Relaxed structures: K2SeBr6

Biaxial strain was applied to K2SeBr6 in the (001) plane. Positive strain is tensile. The atoms and the rest of the lattice relaxed, so that the only stress is the imposed one.

K2SeBr6 (Fm-3m), unstable to distortion according to a learned potential, relaxed in PBEsol (VASP):
{"group": "Fm-3m", "cell": {"a": 10.35}, "sites": [["Br", "24e", 0, 0, 0.2478], ["K", "8c", 0.25, 0.25, 0.25], ["Se", "4a", 0, 0, 0]]}

K2SeBr6 (Fm-3m), +0.75% biaxial strain in the (001) plane, relaxed in PBEsol (VASP):
{"group": "I4/mmm", "cell": {"a": 7.374, "c": 10.266}, "sites": [["Br", "4e", 0, 0, 0.2497], ["Br", "8h", 0.2462, 0.2462, 0], ["K", "4d", 0, 0.5, 0.25], ["Se", "2a", 0, 0, 0]]}

K2SeBr6 (Fm-3m), +1.5% biaxial strain in the (001) plane, relaxed in PBEsol (VASP):
{"group": "I4/mmm", "cell": {"a": 7.429, "c": 10.176}, "sites": [["Br", "4e", 0, 0, 0.2518], ["Br", "8h", 0.2446, 0.2446, 0], ["K", "4d", 0, 0.5, 0.25], ["Se", "2a", 0, 0, 0]]}

K2SeBr6 (Fm-3m), +2.25% biaxial strain in the (001) plane, relaxed in PBEsol (VASP):
{"group": "I4/mmm", "cell": {"a": 7.484, "c": 10.084}, "sites": [["Br", "4e", 0, 0, 0.254], ["Br", "8h", 0.243, 0.243, 0], ["K", "4d", 0, 0.5, 0.25], ["Se", "2a", 0, 0, 0]]}

K2SeBr6 (Fm-3m), +2.25% biaxial strain in the (001) plane, other dimensions held, relaxed in PBEsol (VASP):
{"group": "I4/mmm", "cell": {"a": 7.484, "c": 10.351}, "sites": [["Br", "4e", 0, 0, 0.2482], ["Br", "8h", 0.2433, 0.2433, 0], ["K", "4d", 0, 0.5, 0.25], ["Se", "2a", 0, 0, 0]]}
